Crystal record: GaAl3As3Sb (Pmm2)

The starting structure is that of AlAs (F-43m), with 1/4 of the Al replaced by Ga and 1/4 of the As replaced by Sb in one ordered arrangement.

How was it computed?
VASP relaxed the cell in PBEsol, with PBE PAW potentials (Al, Ga_d, As, Sb), a 520 eV cutoff, Gaussian smearing of 0.02 eV. That geometry also served for the hybrid B3PW91 (PySCF). A copy was also relaxed with the machine-learned potential MACE-MPA-0.

Computing times, on virtual CPUs of a shared server
Method | k-points | One run
PBEsol (VASP) | 6×6×2 | not given
MS2 (GPAW) | 6×6×2 | 2 min on 6 CPUs
B3PW91 (PySCF) | 4×4×1 | not given
MACE-MPA-0 | n/a | under 1 s on 1 CPU
One run is the wall time to compute the 8-atom cell from scratch, at fixed geometry with those k-points, plus any analysis of its bands, orbitals and charges, which differs between methods.

Where are the atoms?
data_GaAl3As3Sb
_symmetry_space_group_name_H-M 'Pmm2'
_symmetry_Int_Tables_number 25
_cell_length_a 4.104
_cell_length_b 4.106
_cell_length_c 11.581
_cell_angle_alpha 90
_cell_angle_beta 90
_cell_angle_gamma 90
loop_
_atom_site_label
_atom_site_fract_x
_atom_site_fract_y
_atom_site_fract_z
Al1 0 0 0.9945
Al2 0 0 0.5155
Al3 0.5 0.5 0.2347
Ga1 0.5 0.5 0.7554
As1 0.5 0 0.8753
As2 0 0.5 0.6352
As3 0 0.5 0.1143
Sb1 0.5 0 0.3751

What is known of its stability?
At 0 K, PBEsol finds no imaginary vibration at the zone centre.

What does the calculation predict?
Method | Band gap (eV) | Formation energy (eV/atom) | Volume per atom (Å³) | Bulk modulus (GPa)
PBEsol | 0.79 | −0.296 | 24.39 | 66
B3PW91 | 2.04 | n/a | n/a | n/a
MACE-MPA-0 | n/a | −0.353 | 24.91 | 67

In PBEsol the gap is direct; the valence edge is mainly As p and Sb p; the conduction edge is mainly As s and Ga s.